Relaxed structures: Cd3S2Te

Films of Cd3S2Te with (010) faces were cut to different thicknesses. Each has the bulk's composition, and bare surfaces. Indices refer to the conventional cell of the ordered crystal (Fdd2). On the cubic axes of the simpler crystal in which S and Te aren't told apart, (010) is of the type {110}. The in-plane lattice was held at the bulk's, and all atoms relaxed.

Cd3S2Te (Fdd2), relaxed in HSE06:
{"group": "Fdd2", "cell": {"a": 8.642, "b": 25.928, "c": 12.177}, "sites": [["Cd", "16b", 0.0008, 0.2585, 0.5002], ["Cd", "16b", 0.017, 0.0817, 0.984], ["Cd", "16b", 0.0181, 0.4218, 0.9905], ["S", "8a", 0, 0, 0.3651], ["S", "8a", 0, 0, 0.8653], ["S", "16b", 0.0013, 0.3354, 0.3672], ["Te", "16b", 0.0011, 0.1699, 0.3675]]}

The (010) surface of Cd3S2Te (Fdd2), 6.4 Å film, relaxed in HSE06:
12
Lattice="7.466 0.0009 0 -2.4645 7.0476 0 0 0 17.3926" pbc="T T F"
Te 4.931 4.449 6.152
S 2.34 0.989 6.646
Cd 0.098 0.01 6.996
Cd 2.524 3.428 6.996
Cd 3.547 0.132 8.723
S 6.002 1.04 8.696
Cd 6.048 3.657 8.67
S 1.037 4.563 8.696
Cd 2.599 3.534 10.397
Cd 5.025 6.952 10.397
S 4.84 4.513 10.746
Te 2.43 0.925 11.24

The (010) surface of Cd3S2Te (Fdd2), 6.4 Å film, relaxed in PBEsol:
12
Lattice="7.3853 0 0 -2.4387 6.9711 0 0 0 17.3926" pbc="T T F"
Te 4.882 4.397 6.171
S 2.329 0.968 6.628
Cd 0.11 0.005 7.051
Cd 2.505 3.38 7.051
Cd 3.488 0.145 8.719
S 5.918 1.041 8.696
Cd 5.962 3.63 8.673
S 1.005 4.527 8.696
Cd 2.583 3.491 10.342
Cd 4.978 6.866 10.342
S 4.802 4.453 10.765
Te 2.408 0.911 11.221

The (010) surface of Cd3S2Te (Fdd2), 6.4 Å film, relaxed in r2SCAN:
12
Lattice="7.459 -0.0027 0 -2.4655 7.0397 0 0 0 17.3926" pbc="T T F"
Te 4.925 4.44 6.135
S 2.341 0.984 6.65
Cd 0.102 0 7.02
Cd 2.53 3.422 7.02
Cd 3.534 0.137 8.738
S 5.985 1.043 8.696
Cd 6.031 3.656 8.655
S 1.023 4.564 8.696
Cd 2.599 3.519 10.373
Cd -2.432 6.943 10.373
S 4.838 4.502 10.742
Te 2.429 0.922 11.258

The (010) surface of Cd3S2Te (Fdd2), 12.8 Å film, relaxed in HSE06:
24
Lattice="7.466 0.0009 0 -2.4645 7.0476 0 0 0 23.8042" pbc="T T F"
Te 4.957 4.405 6.225
S 2.395 0.974 6.44
Cd -2.239 7.019 7.034
Cd 2.584 3.335 7.143
Cd 3.699 0.024 8.376
S 6.067 0.997 8.635
Cd 6.118 3.603 8.662
S 1.093 4.524 8.767
Cd 7.201 0.013 10.713
Te 2.367 0.989 10.719
S 4.834 4.504 10.758
Cd 2.345 3.807 10.925
Cd 6.078 3.808 12.88
S 1.101 4.504 13.046
Cd 3.468 0.012 13.091
Te 6.1 0.989 13.085
S 4.826 4.525 15.037
Cd 2.384 3.602 15.142
S 2.334 0.996 15.169
Cd 7.432 0.024 15.428
Cd -1.149 3.334 16.661
Cd 1.494 7.019 16.77
S 6.128 0.974 17.364
Te 1.224 4.405 17.579

The (010) surface of Cd3S2Te (Fdd2), 12.8 Å film, relaxed in PBEsol:
24
Lattice="7.3853 0 0 -2.4387 6.9711 0 0 0 23.8042" pbc="T T F"
Te 4.905 4.351 6.277
S 2.378 0.959 6.464
Cd -2.194 6.93 7.13
Cd 2.569 3.283 7.241
Cd 3.654 0.026 8.401
S 5.991 0.993 8.675
Cd 6.044 3.568 8.699
S 1.07 4.482 8.813
Cd 7.117 0.014 10.727
Te 2.341 0.981 10.722
S 4.779 4.456 10.768
Cd 2.318 3.773 10.939
Cd 6.011 3.773 12.865
S 1.086 4.456 13.036
Cd 3.424 0.014 13.078
Te 6.034 0.981 13.082
S 4.762 4.482 14.991
S 2.298 0.993 15.129
Cd 2.351 3.568 15.106
Cd 7.347 0.026 15.403
Cd -1.124 3.283 16.563
Cd 1.498 6.93 16.674
S 6.071 0.959 17.34
Te 1.212 4.351 17.527

The (010) surface of Cd3S2Te (Fdd2), 12.8 Å film, relaxed in r2SCAN:
24
Lattice="7.459 -0.0027 0 -2.4655 7.0397 0 0 0 23.8042" pbc="T T F"
Te 4.95 4.395 6.226
S 2.397 0.969 6.431
Cd -2.225 7.001 7.069
Cd 2.592 3.318 7.183
Cd 3.696 0.02 8.37
S 6.055 0.997 8.642
Cd 6.106 3.598 8.664
S 1.085 4.521 8.781
Cd 7.186 0.014 10.719
Te 2.362 0.99 10.712
S 4.823 4.499 10.753
Cd 2.338 3.808 10.935
Cd 6.068 3.807 12.869
Cd 3.456 0.015 13.086
Te 6.091 0.989 13.093
S 1.094 4.5 13.052
S 4.814 4.519 15.023
Cd 2.377 3.599 15.141
S 2.326 0.998 15.163
Cd 7.426 0.019 15.435
Cd -1.137 3.319 16.621
Cd 1.505 7 16.735
S 6.127 0.968 17.373
Te 1.221 4.396 17.578

The (010) surface of Cd3S2Te (Fdd2), 19.2 Å film, relaxed in HSE06:
36
Lattice="7.466 0.0009 0 -2.4645 7.0476 0 0 0 30.2157" pbc="T T F"
Te 4.995 4.386 6.211
S 2.42 0.951 6.389
Cd -2.214 7.007 7.001
Cd 2.607 3.313 7.079
Cd 3.722 0.011 8.333
S 6.09 0.979 8.605
Cd 6.135 3.588 8.663
S 1.117 4.507 8.696
Te 2.396 0.964 10.682
Cd 4.77 7.034 10.672
Cd 2.38 3.784 10.826
S 4.87 4.481 10.773
Cd 6.094 3.801 12.947
S 1.116 4.489 12.932
Te 6.097 0.985 13.024
Cd 1.023 7.029 13.074
Cd 2.456 3.552 14.911
S 2.343 0.987 15.108
S 4.856 4.502 15.108
Cd 7.426 0.034 15.305
Cd 3.67 0.238 17.142
Te 1.12 4.492 17.192
S 6.098 0.989 17.284
Cd 5.927 3.566 17.269
Cd 7.181 0.029 19.39
S 4.881 4.496 19.443
Te 2.382 0.944 19.534
Cd 2.438 3.748 19.544
S 6.081 0.983 21.52
Cd 6.142 3.597 21.553
S 1.123 4.5 21.611
Cd 3.72 0.008 21.882
Cd -2.23 7.017 23.137
Cd 2.621 3.301 23.215
S 2.402 0.926 23.827
Te 5.012 4.409 24.004

The (010) surface of Cd3S2Te (Fdd2), 19.2 Å film, relaxed in PBEsol:
36
Lattice="7.3853 0 0 -2.4387 6.9711 0 0 0 30.2157" pbc="T T F"
Te 4.947 4.332 6.302
S 2.404 0.936 6.446
Cd -2.168 6.921 7.132
Cd 2.594 3.261 7.21
Cd 3.677 0.014 8.392
S 6.014 0.977 8.678
Cd 6.062 3.554 8.739
S 1.094 4.467 8.774
Te 2.37 0.955 10.72
Cd 4.711 6.958 10.716
S 4.818 4.432 10.824
Cd 2.356 3.749 10.873
Te 6.029 0.975 13.049
Cd 6.027 3.763 12.972
S 1.102 4.44 12.955
Cd 1.005 6.953 13.095
Cd 2.432 3.514 14.908
S 2.312 0.98 15.108
S 4.802 4.454 15.108
Cd 7.345 0.03 15.308
Cd 3.627 0.241 17.121
Cd 5.858 3.524 17.244
Te 1.105 4.444 17.167
S 6.031 0.979 17.261
Cd 7.098 0.023 19.343
S 4.827 4.445 19.392
Te 2.354 0.933 19.496
Cd 2.408 3.712 19.5
S 6.004 0.978 21.441
Cd 6.067 3.561 21.477
S 1.099 4.457 21.538
Cd 3.674 0.011 21.824
Cd -2.187 6.931 23.005
Cd 2.61 3.246 23.084
S 2.383 0.907 23.77
Te 4.965 4.357 23.914

The (010) surface of Cd3S2Te (Fdd2), 19.2 Å film, relaxed in r2SCAN:
36
Lattice="7.459 -0.0027 0 -2.4655 7.0397 0 0 0 30.2157" pbc="T T F"
Te 4.993 4.376 6.22
S 2.423 0.945 6.382
Cd -2.199 6.991 7.041
Cd 2.617 3.296 7.118
Cd 3.719 0.008 8.33
S 6.08 0.98 8.616
Cd 6.125 3.584 8.674
S 1.109 4.504 8.709
Te 2.392 0.963 10.679
Cd 4.754 7.026 10.681
Cd 2.377 3.782 10.832
S 4.863 4.475 10.779
Cd 6.084 3.799 12.95
S 1.11 4.484 12.932
Te 6.088 0.983 13.036
Cd 1.011 7.021 13.075
Cd 2.454 3.546 14.902
S 2.336 0.988 15.108
S 4.847 4.496 15.108
Cd 7.419 0.029 15.314
Cd 3.663 0.243 17.141
Te 1.114 4.488 17.18
S 6.09 0.988 17.284
Cd 5.913 3.558 17.266
Cd 7.171 0.023 19.384
S 4.872 4.487 19.436
Te 2.378 0.943 19.537
Cd 2.428 3.748 19.534
S 6.071 0.982 21.507
Cd 6.13 3.591 21.541
S 1.114 4.496 21.6
Cd 3.718 0.006 21.885
Cd -2.216 7 23.098
Cd 2.631 3.283 23.174
S 2.405 0.919 23.833
Te 5.009 4.398 23.996
